Relaxed structures: AgAl

A uniaxial stress strained AgAl along [0001]. Positive strain is tensile. The atoms and the rest of the lattice relaxed, so that the only stress is the imposed one.

AgAl (P-6m2), relaxed in PBEsol (SIESTA):
{"group": "P-6m2", "cell": {"a": 2.935, "c": 4.38}, "sites": [["Ag", "1d", "1/3", "2/3", 0.5], ["Al", "1a", 0, 0, 0]]}

AgAl (P-6m2), +0.8% uniaxial strain along [0001], relaxed in PBE (VASP):
{"group": "P-6m2", "cell": {"a": 2.971, "c": 4.444}, "sites": [["Ag", "1d", "1/3", "2/3", 0.5], ["Al", "1a", 0, 0, 0]]}

AgAl (P-6m2), +0.8% uniaxial strain along [0001], relaxed in PBEsol (SIESTA):
{"group": "P-6m2", "cell": {"a": 2.927, "c": 4.415}, "sites": [["Ag", "1d", "1/3", "2/3", 0.5], ["Al", "1a", 0, 0, 0]]}

AgAl (P-6m2), +1.6% uniaxial strain along [0001], relaxed in PBE (VASP):
{"group": "P-6m2", "cell": {"a": 2.965, "c": 4.479}, "sites": [["Ag", "1d", "1/3", "2/3", 0.5], ["Al", "1a", 0, 0, 0]]}

AgAl (P-6m2), +1.6% uniaxial strain along [0001], relaxed in PBEsol (SIESTA):
{"group": "P-6m2", "cell": {"a": 2.919, "c": 4.45}, "sites": [["Ag", "1d", "1/3", "2/3", 0.5], ["Al", "1a", 0, 0, 0]]}

AgAl (P-6m2), +2.4% uniaxial strain along [0001], relaxed in PBE (VASP):
{"group": "P-6m2", "cell": {"a": 2.958, "c": 4.514}, "sites": [["Ag", "1d", "1/3", "2/3", 0.5], ["Al", "1a", 0, 0, 0]]}

AgAl (P-6m2), +2.4% uniaxial strain along [0001], relaxed in PBEsol (SIESTA):
{"group": "P-6m2", "cell": {"a": 2.91, "c": 4.485}, "sites": [["Ag", "1d", "1/3", "2/3", 0.5], ["Al", "1a", 0, 0, 0]]}

AgAl (P-6m2), +2.4% uniaxial strain along [0001], other dimensions held, relaxed in PBE (VASP):
{"group": "P-6m2", "cell": {"a": 2.978, "c": 4.514}, "sites": [["Ag", "1d", "1/3", "2/3", 0.5], ["Al", "1a", 0, 0, 0]]}

AgAl (P-6m2), +2.4% uniaxial strain along [0001], other dimensions held, relaxed in PBEsol (SIESTA):
{"group": "P-6m2", "cell": {"a": 2.935, "c": 4.485}, "sites": [["Ag", "1d", "1/3", "2/3", 0.5], ["Al", "1a", 0, 0, 0]]}
